Relaxed structures: Ge2CSi7

In Ge2CSi7, a fraction x of the C atoms was replaced by Sn. Every composition used one cell of 20 atoms with 2 of these sites, and the atoms and the lattice relaxed.

SnGe4CSi14 (P1), relaxed in PBE:
20
Lattice="0.0004 -3.8795 -5.4267 -0.0003 -3.8744 5.4231 -9.6654 1.9374 -2.711" pbc="T T T"
Si -7.674 -1.923 -5.419
Si -7.891 0.008 -4.139
Si -7.391 -3.885 -3.97
Ge -0.057 -3.899 -4.05
Si -4.208 -3.886 -3.908
Si -9.5 -3.877 -2.757
C -5.818 -3.885 -2.729
Si -2.107 -3.88 -2.688
Sn -5.82 -0.008 -2.667
Si -5.824 -5.453 -1.478
Si -5.822 -2.32 -1.49
Ge -9.579 -1.913 -1.356
Si -1.996 -1.918 -1.359
Si -1.852 -5.831 -1.34
Ge -3.897 -5.807 0.009
Si -7.607 -1.953 0.002
Ge -3.965 -1.942 0.006
Si -0.083 -1.937 -0.042
Si -3.706 -3.865 1.353
Si -1.855 -3.872 2.738

SnGe2Si7 (P1), relaxed in r2SCAN:
20
Lattice="0.0006 -3.953 -5.5985 -0.0009 -3.9515 5.5975 -9.8881 1.9755 -2.7974" pbc="T T T"
Ge -9.883 -1.977 -7.057
Si -7.968 -1.976 -5.583
Si -8.068 -3.953 -4.267
Si -8.068 0 -4.267
Si -3.799 -3.954 -4.209
Sn -5.951 -3.953 -2.784
Si -1.925 -3.953 -2.798
Sn -5.951 0 -2.783
Si -1.959 -5.93 -1.458
Ge -9.884 -1.976 -1.459
Si -1.959 -1.977 -1.458
Si -5.953 -5.929 -1.193
Si -5.952 -1.977 -1.192
Si -0.058 -5.928 -0.055
Si -0.058 -1.975 -0.055
Ge -3.875 -5.929 0.016
Si -7.969 -1.975 0.015
Ge -3.875 -1.976 0.017
Si -3.8 -3.953 1.389
Si -1.926 -3.952 2.8

SnGe2Si7 (P1), relaxed in PBE:
20
Lattice="0.0006 -3.9822 -5.6411 -0.0006 -3.9798 5.6393 -9.9595 1.9899 -2.8186" pbc="T T T"
Ge -9.955 -1.992 -7.115
Si -8.024 -1.99 -5.624
Si -8.128 -3.981 -4.304
Si -8.128 0 -4.303
Si -3.825 -3.983 -4.233
Sn -5.997 -3.982 -2.802
Si -1.939 -3.982 -2.817
Sn -5.997 -0.001 -2.802
Si -1.97 -5.973 -1.474
Ge -9.955 -1.99 -1.475
Si -1.97 -1.992 -1.473
Si -5.999 -5.973 -1.198
Si -5.999 -1.992 -1.197
Si -0.059 -5.97 -0.066
Si -0.059 -1.989 -0.065
Ge -3.9 -5.971 0.019
Si -8.025 -1.989 0.016
Ge -3.9 -1.99 0.019
Si -3.825 -3.982 1.407
Si -1.94 -3.981 2.823
